Relaxed structures: CdCuO2

A uniaxial stress strained CdCuO2 along [0001]. Positive strain is tensile. Indices refer to the conventional cell of the ordered crystal (P3m1). The atoms and the rest of the lattice relaxed, so that the only stress is the imposed one.

CdCuO2 (P3m1), spin-polarized, relaxed in PBEsol (VASP):
{"group": "P3m1", "cell": {"a": 3.341, "c": 11.184}, "sites": [["Cd", "1a", 0, 0, 0.7733], ["Cd", "1c", "2/3", "1/3", 0.4925], ["Cu", "1a", 0, 0, 0.2342], ["Cu", "1c", "2/3", "1/3", 0.0134], ["O", "1a", 0, 0, 0.4049], ["O", "1a", 0, 0, 0.9699], ["O", "1c", "2/3", "1/3", 0.1877], ["O", "1c", "2/3", "1/3", 0.6848]]}

CdCuO2 (P3m1), +0.8% uniaxial strain along [0001], spin-polarized, relaxed in PBEsol (VASP):
{"group": "P3m1", "cell": {"a": 3.329, "c": 11.273}, "sites": [["Cd", "1a", 0, 0, 0.7736], ["Cd", "1c", "2/3", "1/3", 0.4933], ["Cu", "1a", 0, 0, 0.2352], ["Cu", "1c", "2/3", "1/3", 0.0139], ["O", "1a", 0, 0, 0.4047], ["O", "1a", 0, 0, 0.9689], ["O", "1c", "2/3", "1/3", 0.1868], ["O", "1c", "2/3", "1/3", 0.6842]]}

CdCuO2 (P3m1), +1.6% uniaxial strain along [0001], spin-polarized, relaxed in PBEsol (VASP):
{"group": "P3m1", "cell": {"a": 3.317, "c": 11.362}, "sites": [["Cd", "1a", 0, 0, 0.7739], ["Cd", "1c", "2/3", "1/3", 0.4942], ["Cu", "1a", 0, 0, 0.2363], ["Cu", "1c", "2/3", "1/3", 0.0145], ["O", "1a", 0, 0, 0.4044], ["O", "1a", 0, 0, 0.9679], ["O", "1c", "2/3", "1/3", 0.186], ["O", "1c", "2/3", "1/3", 0.6836]]}

CdCuO2 (P3m1), +2.4% uniaxial strain along [0001], spin-polarized, relaxed in PBEsol (VASP):
{"group": "P3m1", "cell": {"a": 3.306, "c": 11.452}, "sites": [["Cd", "1a", 0, 0, 0.7741], ["Cd", "1c", "2/3", "1/3", 0.495], ["Cu", "1a", 0, 0, 0.2373], ["Cu", "1c", "2/3", "1/3", 0.0149], ["O", "1a", 0, 0, 0.4042], ["O", "1a", 0, 0, 0.9669], ["O", "1c", "2/3", "1/3", 0.1851], ["O", "1c", "2/3", "1/3", 0.6831]]}

CdCuO2 (P3m1), +2.4% uniaxial strain along [0001], other dimensions held, spin-polarized, relaxed in PBEsol (VASP):
{"group": "P3m1", "cell": {"a": 3.341, "c": 11.452}, "sites": [["Cd", "1a", 0, 0, 0.773], ["Cd", "1c", "2/3", "1/3", 0.494], ["Cu", "1a", 0, 0, 0.2371], ["Cu", "1c", "2/3", "1/3", 0.0149], ["O", "1a", 0, 0, 0.405], ["O", "1a", 0, 0, 0.9673], ["O", "1c", "2/3", "1/3", 0.1857], ["O", "1c", "2/3", "1/3", 0.6837]]}
